Relaxed structures: In7AlPSb7

The amount of Hg in In7AlPSb7 was varied, by putting it in place of one In atom (site 6 of 7) in cells of 32 and 16 atoms. In each cell the atoms and the lattice relaxed.

In7AlPSb7 (Pm), relaxed in HSE06:
{"group": "Pm", "cell": {"a": 6.713, "b": 5.648, "c": 11.083, "beta": 91.15}, "sites": [["Al", "1b", 0.7399, 0.5, 0.3014], ["In", "1a", 0.0267, 0, 0.0325], ["In", "1a", 0.2716, 0, 0.2744], ["In", "1a", 0.5209, 0, 0.5145], ["In", "1a", 0.7837, 0, 0.7747], ["In", "1b", 0.1043, 0.5, 0.5279], ["In", "1b", 0.3111, 0.5, 0.7985], ["In", "1b", 0.5379, 0.5, 0.0622], ["P", "1b", 0.5212, 0.5, 0.4794], ["Sb", "1a", 0.2231, 0, 0.713], ["Sb", "1a", 0.4605, 0, 0.9646], ["Sb", "1a", 0.7107, 0, 0.2249], ["Sb", "1a", 0.9684, 0, 0.4685], ["Sb", "1b", 0.1453, 0.5, 0.211], ["Sb", "1b", 0.7131, 0.5, 0.684], ["Sb", "1b", 0.9616, 0.5, 0.9688]]}

Hg substituting for In (site 6 of 7) in In7AlPSb7 (Pm), 7.14% Hg, relaxed in PBEsol:
32
Lattice="-6.5982 -5.6178 -0.1264 6.5982 -5.6178 0.1264 -0.3872 -5.6178 10.9755" pbc="T T T"
In 0.08 -11.236 0.215
In 0.176 -5.618 0.341
In -3.091 -8.431 0.614
In 3.508 -8.423 0.74
Sb 0.916 -8.427 2.391
Sb 0.916 -2.808 2.391
Sb -1.919 -5.618 2.461
Sb 4.697 -5.618 2.584
In -4.895 -5.618 2.893
In 1.737 -5.618 3.05
Al -1.857 -8.427 3.268
Al 4.741 -8.427 3.395
Sb -0.406 -11.236 5.176
P -3.373 -8.436 5.21
Sb -0.399 -5.618 5.163
P 3.225 -8.417 5.337
In -3.383 -11.236 5.621
In -6.113 -8.427 5.591
In -3.379 -5.618 5.609
In 0.485 -8.426 5.718
Sb -2.091 -8.412 7.539
Sb 4.507 -8.441 7.666
Sb 1.184 -11.236 7.893
Sb 1.169 -5.618 7.884
Hg -1.786 -5.618 8.429
In -1.786 -11.236 8.471
In -4.842 -8.431 8.661
In 1.756 -8.422 8.788
Sb -0.655 -14.022 10.564
Sb -3.95 -11.236 10.586
Sb -0.655 -8.45 10.564
Sb 2.69 -11.236 10.67

Hg substituting for In (site 6 of 7) in In7AlPSb7 (Pm), 14.3% Hg, relaxed in PBEsol:
16
Lattice="0 -5.617 0 -6.636 0 -0.0692 0.4817 0 -10.9043" pbc="T T T"
In -5.994 0 -10.731
In -2.604 -2.808 -10.25
Sb -5.217 -2.808 -8.642
Sb -1.503 0 -8.52
In -4.436 0 -7.947
Al -1.343 -2.808 -7.576
Sb 0.019 0 -5.818
P -2.978 -2.808 -5.722
In -5.742 -2.808 -5.219
In -2.944 0 -5.226
Sb -1.741 -2.808 -3.42
Sb -5.107 0 -3.186
Hg -1.391 0 -2.491
In -4.477 -2.808 -2.251
Sb -0.241 -2.808 -0.359
Sb -3.535 0 -0.431
